Relaxed structures: Cu3SbTe4

In Cu3SbTe4, every Sb atom was replaced by P or As. Each began in the structure of Cu3SbTe4, and the atoms and the lattice relaxed within its symmetry.

Cu3SbTe4 (I-42m), relaxed in SOGGA (VASP):
{"group": "I-42m", "cell": {"a": 6.003, "c": 11.907}, "sites": [["Cu", "2a", 0, 0, 0], ["Cu", "4d", 0, 0.5, 0.25], ["Sb", "2b", 0, 0, 0.5], ["Te", "8i", 0.227, 0.227, 0.8629]]}

Cu3PTe4 (I-42m), relaxed in PBEsol (GPAW):
{"group": "I-42m", "cell": {"a": 5.883, "c": 11.543}, "sites": [["Cu", "2a", 0, 0, 0], ["Cu", "4d", 0, 0.5, 0.25], ["P", "2b", 0, 0, 0.5], ["Te", "8i", 0.2488, 0.2488, 0.871]]}

Cu3PTe4 (I-42m), relaxed in SOGGA (VASP):
{"group": "I-42m", "cell": {"a": 5.862, "c": 11.486}, "sites": [["Cu", "2a", 0, 0, 0], ["Cu", "4d", 0, 0.5, 0.25], ["P", "2b", 0, 0, 0.5], ["Te", "8i", 0.2487, 0.2487, 0.8709]]}

Cu3AsTe4 (I-42m), relaxed in SOGGA (VASP):
{"group": "I-42m", "cell": {"a": 5.917, "c": 11.67}, "sites": [["As", "2b", 0, 0, 0.5], ["Cu", "2a", 0, 0, 0], ["Cu", "4d", 0, 0.5, 0.25], ["Te", "8i", 0.238, 0.238, 0.8673]]}

Cu3AsTe4 (I-42m), held on the lattice of Cu3SbTe4, relaxed in r2SCAN (VASP):
{"group": "I-42m", "cell": {"a": 6.078, "c": 12.086}, "sites": [["As", "2b", 0, 0, 0.5], ["Cu", "2a", 0, 0, 0], ["Cu", "4d", 0, 0.5, 0.25], ["Te", "8i", 0.2407, 0.2407, 0.8685]]}

Cu3AsTe4 (I-42m), held on the lattice of Cu3SbTe4, relaxed in PBEsol (GPAW):
{"group": "I-42m", "cell": {"a": 6.025, "c": 11.955}, "sites": [["As", "2b", 0, 0, 0.5], ["Cu", "2a", 0, 0, 0], ["Cu", "4d", 0, 0.5, 0.25], ["Te", "8i", 0.2386, 0.2386, 0.8677]]}

Cu3AsTe4 (I-42m), held on the lattice of Cu3SbTe4, relaxed in SOGGA (VASP):
{"group": "I-42m", "cell": {"a": 6.004, "c": 11.908}, "sites": [["As", "2b", 0, 0, 0.5], ["Cu", "2a", 0, 0, 0], ["Cu", "4d", 0, 0.5, 0.25], ["Te", "8i", 0.2383, 0.2383, 0.8675]]}
